Computed properties of Fe4Sb5O13 (P-1)

This crystal was built from Fe4As5O13 (P-1) by replacing As by Sb.

How was it computed?
We optimised the atoms and lattice with plane-wave r2SCAN in our DFT code, keeping the symmetry. We then ran the hybrid HSE06 (our DFT code) on the result.

Computing times, on virtual CPUs of a shared AMD EPYC server
Method | k-points | One run
r2SCAN (our DFT code) | 5×4×5 | 4.8 min on 16 CPUs
r2SCAN (VASP) | 5×4×5 | not given
r2SCAN (our DFT code, second run) | 5×4×5 | 1.8 min on 16 CPUs
mBEEF (VASP) | 5×4×5 | not given
HSE06 (our DFT code) | 3×3×3 | 3.7 min on 16 CPUs
HISS (our DFT code) | 2×2×2 | 2.6 min on 8 CPUs
One run is the wall time to compute the 44-atom cell from scratch, at fixed geometry with those k-points, plus any analysis of its bands, orbitals and charges, which differs between methods. Semilocal runs correct the energies, forces and stresses of HISS (our DFT code) for a coarse k-mesh, and a single run's time leaves them out.

Spin-orbit coupling is left out of the properties listed below, though the crystal holds Sb. Bulk Fe4Sb5O13 was computed with parallel spins. At its relaxed geometry under PBEsol, the lower of two antiparallel starts ends about 100 meV per magnetic atom lower, so the moment, gap and stability given are not the ground state's. A review of the runs doubts the band gap from HSE06 (our DFT code), as the result may owe much to the strain of another method's geometry.

Where are the atoms?
The crystal is triclinic, P-1 (No. 2), with a = 9.266 Å, b = 9.276 Å, c = 9.420 Å, α = 94.5°, β = 116.0°, γ = 112.6°. Its sites are O 2i (0.105, 0.707, 0.686), 2i (0.375, 0.910, 0.044), 2i (0.008, 0.651, 0.361), 2i (0.539, 0.244, 0.662), 2i (0.250, 0.547, 0.538), 2i (0.119, 0.735, 0.147), 2i (0.301, 0.061, 0.747), 2i (0.132, 0.465, 0.214), 2i (0.773, 0.468, 0.019), 2i (0.611, 0.119, 0.419), 2i (0.622, 0.600, 0.194), 2i (0.980, 0.110, 0.108), 2i (0.518, 0.257, 0.112); Fe 1c (0, 1/2, 0), 1g (0, 1/2, 1/2), 2i (0.253, 0.689, 0.374), 2i (0.647, 0.123, 0.183), 2i (0.459, 0.730, 0.099); Sb 2i (0.106, 0.288, 0.316), 2i (0.155, 0.320, 0.839), 2i (0.220, 0.955, 0.115), 2i (0.519, 0.412, 0.266), 2i (0.303, 0.045, 0.539).

What is known of its stability?
At 0 K, PBEsol in our DFT code finds it unstable in this magnetic order.

What does the calculation predict?
Band gap (eV): r2SCAN gives 0.04, HSE06 gives 0.92
Formation energy (eV/atom): r2SCAN gives −1.436
Spin moment per atom (μB): r2SCAN gives 0.86, HSE06 gives 0.86
Volume per atom (Å³): r2SCAN gives 14.58

The r2SCAN gap is so narrow that the bands may be crossed or inverted. The hybrid HISS in our DFT code disagrees on the band gap, giving 2.87 eV. The machine-learned potential MACE-MPA-0 disagrees on the volume per atom, giving 15.62 Å³.